Relaxed structures: In2Ga2SSe3

In In2Ga2SSe3, a fraction x of the Ga atoms was replaced by Al. Every composition used one cell of 16 atoms with 4 of these sites, and the atoms and the lattice relaxed.

In2AlGaSSe3 (P3m1), relaxed in PBE+D3(BJ):
{"group": "P3m1", "cell": {"a": 3.832, "c": 16.3}, "sites": [["Al", "1b", "1/3", "2/3", 0.8416], ["Ga", "1a", 0, 0, 0.3319], ["In", "1a", 0, 0, 0.1711], ["In", "1b", "1/3", "2/3", 0.6785], ["S", "1a", 0, 0, 0.8973], ["Se", "1a", 0, 0, 0.5921], ["Se", "1b", "1/3", "2/3", 0.0851], ["Se", "1b", "1/3", "2/3", 0.4024]]}

In2Al2SSe3 (P3m1), relaxed in PBE+D3(BJ):
{"group": "P3m1", "cell": {"a": 3.821, "c": 16.341}, "sites": [["Al", "1a", 0, 0, 0.3333], ["Al", "1b", "1/3", "2/3", 0.8419], ["In", "1a", 0, 0, 0.1706], ["In", "1b", "1/3", "2/3", 0.6791], ["S", "1a", 0, 0, 0.8973], ["Se", "1a", 0, 0, 0.5924], ["Se", "1b", "1/3", "2/3", 0.0839], ["Se", "1b", "1/3", "2/3", 0.4015]]}
